Trigonal V3CoNi3Si5 from first principles

This crystal was derived from V3RuNi3Si5 (R3m; itself made from NiSi2 by substitution) by replacing Ru by Co.

How was it computed?
PBEsol: plane-wave DFT (VASP), gave the structure
MACE-MPA-0: machine-learned potential, relaxed for itself
r2SCAN: meta-GGA DFT (VASP), at the PBEsol geometry

Computing times, on virtual CPUs of a shared Intel Xeon server
Method | k-points | One run
PBEsol (VASP) | 9×9×9 | not given
r2SCAN (VASP) | 9×9×9 | not given
MACE-MPA-0 | n/a | under 1 s on 1 CPU
PBEsol+DMFT (w2dynamics) | 10×10×10 | 20 min on 16 CPUs
One run is the wall time to compute the 12-atom cell from scratch, at fixed geometry with those k-points, plus any analysis of its bands, orbitals and charges, which differs between methods. DMFT's k-points and times are for primitive cells, which can have fewer atoms, and one run covers its bands and all the iterations of its loop.

The spins were started parallel, and another order may lie lower.

Where are the atoms?
The crystal is trigonal (R3m). Its primitive cell in POSCAR format:
V3CoNi3Si5
1.0
-1.8863 3.2671 0
1.8863 3.2671 0
1.8863 -1.089 -12.8055
Si V Ni Co
5 3 3 1
Direct
0.3749 0.3126 0.0624
0.8716 0.5642 0.3074
0.6243 0.1879 0.4364
0.8797 0.0602 0.8195
0.6271 0.6865 0.9406
0.1222 0.9389 0.1833
0.3734 0.8133 0.5601
0.1269 0.4365 0.6904
0.4985 0.2508 0.2477
0.9912 0.5044 0.4868
0.5067 0.7467 0.76
0.0035 0.9982 0.0053

What does the calculation predict?
Formation energy (eV/atom): PBEsol gives −0.333, MACE-MPA-0 gives −0.257
Spin moment per atom (μB): PBEsol gives 0.06, r2SCAN gives 0.16
Volume per atom (Å³): PBEsol gives 13.15, MACE-MPA-0 gives 13.52
Bulk modulus (GPa): MACE-MPA-0 gives 139

It has no band gap in PBEsol, and the states at the Fermi level are mainly V d. Dynamical mean-field theory (PBEsol+DMFT in w2dynamics; U = 7.3 eV and J = 0.88 eV on Co d; U = 8.5 eV and J = 0.93 eV on Ni d; U = 4.9 eV and J = 0.64 eV on V d) describes the paramagnet at 600 K. Such results depend on U and J. The paramagnet is a Fermi liquid. It has a mass enhancement of 1.5 and no large unscreened d moment.

What is known of its stability?
At 0 K, MACE-MPA-0 finds no imaginary vibration in a supercell of 48 atoms.